IrRhSb2Se2 (P21)

IrRhSb2Se2 was modelled from RhSbSe (P213) by replacing 50% of the Rh by Ir in an ordered pattern.

Method
The geometry is from HSE06 (VASP, 450 eV cutoff) under symmetry constraints. Values from r2SCAN (VASP) and the machine-learned potential MACE-MPA-0 follow a separate relaxation.

Computing times, on virtual CPUs of a shared Intel Xeon server
Method | k-points | One run
HSE06 (VASP) | 3×3×3 | not given
r2SCAN (VASP) | 4×4×4 | not given
MS2 (GPAW) | 4×4×4 | 12 min on 6 CPUs
MN15-L (VASP) | 4×4×4 | not given
r2SCAN50 (VASP) | 2×2×2 | not given
MACE-MPA-0 | n/a | under 1 s on 1 CPU
One run is the wall time to compute the 12-atom cell from scratch, at fixed geometry with those k-points, plus any analysis of its bands, orbitals and charges, which differs between methods. Semilocal runs correct the energies, forces and stresses of HSE06 (VASP) for a coarse k-mesh, and a single run's time leaves them out.

Spin-orbit coupling is left out of the properties listed below, though the crystal holds Ir and Sb. The HSE06 k-mesh is coarse, which can put its gap about 0.05 eV off.

Structure
data_IrRhSb2Se2
_symmetry_space_group_name_H-M 'P21'
_symmetry_Int_Tables_number 4
_cell_length_a 6.182
_cell_length_b 6.182
_cell_length_c 6.182
_cell_angle_alpha 90
_cell_angle_beta 90.08
_cell_angle_gamma 90
loop_
_atom_site_label
_atom_site_fract_x
_atom_site_fract_y
_atom_site_fract_z
Se1 0.1306 0.6288 0.122
Se2 0.3713 0.3699 0.6193
Ir1 0.7448 0.2453 0.5037
Rh1 0.2449 0.2555 0.9937
Sb1 0.626 0.3739 0.1217
Sb2 0.1269 0.1267 0.3748

Properties
Property | Method and value
Band gap (eV) | HSE06 gives 1.42, r2SCAN gives 0.96
Formation energy (eV/atom) | HSE06 gives −0.733, r2SCAN gives −0.602, MACE-MPA-0 gives −0.505
Volume per atom (Å³) | HSE06 gives 19.69, r2SCAN gives 20.12, MACE-MPA-0 gives 20.38
Bulk modulus (GPa) | MACE-MPA-0 gives 129

In HSE06 the gap is indirect. r2SCAN50 typically makes a semiconductor's gap 2.2 eV too wide. The hybrid r2SCAN50 in the program VASP disagrees on the band gap, giving 3.82 eV.

Stability
At 0 K, MACE-MPA-0 finds no imaginary vibration at the zone centre.